Relaxed structures: LiBeAs

In LiBeAs, one As atom in 8 was replaced by Ge, Se or Sn. All runs used one cell of 24 atoms, in which the atoms and the lattice relaxed.

Ge substituting for As in LiBeAs (P4/nmm), 1 in 8, relaxed in PBE (GPAW):
{"group": "I4mm", "cell": {"a": 7.449, "c": 12.601}, "sites": [["As", "2a", 0, 0, 0.8887], ["As", "4b", 0, 0.5, 0.3892], ["As", "8c", 0.2494, 0.2494, 0.1125], ["Be", "8d", 0, 0.2436, 0.5012], ["Be", "8d", 0, 0.2508, 0.9992], ["Ge", "2a", 0, 0, 0.382], ["Li", "2a", 0, 0, 0.1745], ["Li", "2a", 0, 0, 0.6743], ["Li", "4b", 0, 0.5, 0.1742], ["Li", "8c", 0.2475, 0.2475, 0.3255]]}

Se substituting for As in LiBeAs (P4/nmm), 1 in 8, spin-polarized, relaxed in PBE (GPAW):
{"group": "I4mm", "cell": {"a": 7.552, "c": 12.425}, "sites": [["As", "2a", 0, 0, 0.8898], ["As", "4b", 0, 0.5, 0.3824], ["As", "8c", 0.2499, 0.2499, 0.1106], ["Be", "8d", 0, 0.2552, 0.9993], ["Be", "8d", 0, 0.2719, 0.5049], ["Li", "2a", 0, 0, 0.1687], ["Li", "2a", 0, 0, 0.672], ["Li", "4b", 0, 0.5, 0.1733], ["Li", "8c", 0.2437, 0.2437, 0.8262], ["Se", "2a", 0, 0, 0.3943]]}

Sn substituting for As in LiBeAs (P4/nmm), 1 in 8, relaxed in PBE (GPAW):
{"group": "I4mm", "cell": {"a": 7.506, "c": 12.745}, "sites": [["As", "2a", 0, 0, 0.8938], ["As", "4b", 0, 0.5, 0.3911], ["As", "8c", 0.2495, 0.2495, 0.6127], ["Be", "8d", 0, 0.2489, 0.5035], ["Be", "8d", 0, 0.2538, 0.0016], ["Li", "2a", 0, 0, 0.161], ["Li", "2a", 0, 0, 0.6711], ["Li", "4b", 0, 0.5, 0.1761], ["Li", "8c", 0.2421, 0.2421, 0.8243], ["Sn", "2a", 0, 0, 0.3712]]}
